Orthorhombic YZrPd2 from first principles

The starting structure is a calculated one from the Open Quantum Materials Database.

The DFT code relaxed the cell in r2SCAN, with the DFT code's soft PAW datasets, plane waves to 500 eV, Gaussian smearing of 0.1 eV. A copy was also relaxed with the hybrid HSE06.

Computing times, on virtual CPUs of a shared AMD EPYC server
Method | k-points | One run
r2SCAN | 8×11×11 | 88 s on 1 CPU
r2SCAN+SOC | 8×11×11 | 2.6 min on 2 CPUs
HSE06 | 7×9×9 | 88 s on 4 CPUs
HISS | 7×9×9 | 93 s on 4 CPUs
One run is the wall time to compute the 4-atom cell from scratch, at fixed geometry with those k-points, plus any analysis of its bands, orbitals and charges, which differs between methods.

The plasma energy is the unscreened one, from the bands' slopes on the Fermi surface, which was sampled on a fine grid of its own, and not on the k-mesh. It is not the plasmon's energy, which is shifted by transitions between bands. Among metals that have been measured, Drude fits to optical data mostly come within 10% of such values for simple and noble metals. They are up to about 40% lower for transition metals and their compounds, and lower still for strongly correlated ones. The mean over directions is a root mean square. The product ρλ of resistivity and mean free path follows from the Fermi surface alone, which was sampled on a fine grid of its own, and not on the k-mesh. It assumes one mean free path λ for all electrons, and gives neither ρ nor λ by itself. The smaller it is, the less resistivity a thin film's or wire's surfaces add. As a guide to real films it is rough: among metals that have been measured, fits to resistivity against thickness match it for some, and are larger for most, at times tenfold. The mean over directions is a harmonic one. HSE06 tends to make a metal's bands too wide and its moments too large, so a GGA is often nearer to measurement.

The crystal is orthorhombic (Amm2). Its primitive cell in JSON:
{"lattice_angstrom": [[4.5086, 0.0, 0.0], [0.0, 1.7676, 5.1452], [0.0, -1.7676, 5.1452]], "species": ["Y", "Zr", "Pd", "Pd"], "fractional": [[0.0, 0.9993, 0.9993], [0.5, 0.7213, 0.7213], [0.0, 0.2686, 0.2686], [0.5, 0.4435, 0.4435]]}

Formation energy (eV/atom): r2SCAN gives −0.779, HSE06 gives −0.876
Volume per atom (Å³): r2SCAN gives 20.50, HSE06 gives 20.45
Drude plasma energy (mean over directions), in eV: r2SCAN gives 3.83
Resistivity times mean free path, ρλ (mean over directions), in 10⁻¹⁶ Ω m²: r2SCAN gives 14.6

It has no band gap in r2SCAN. It has none in HSE06 or HISS either.

At 0 K, PBEsol in a DFT program finds an imaginary vibration in a supercell of 192 atoms, which may only come from too few k-points.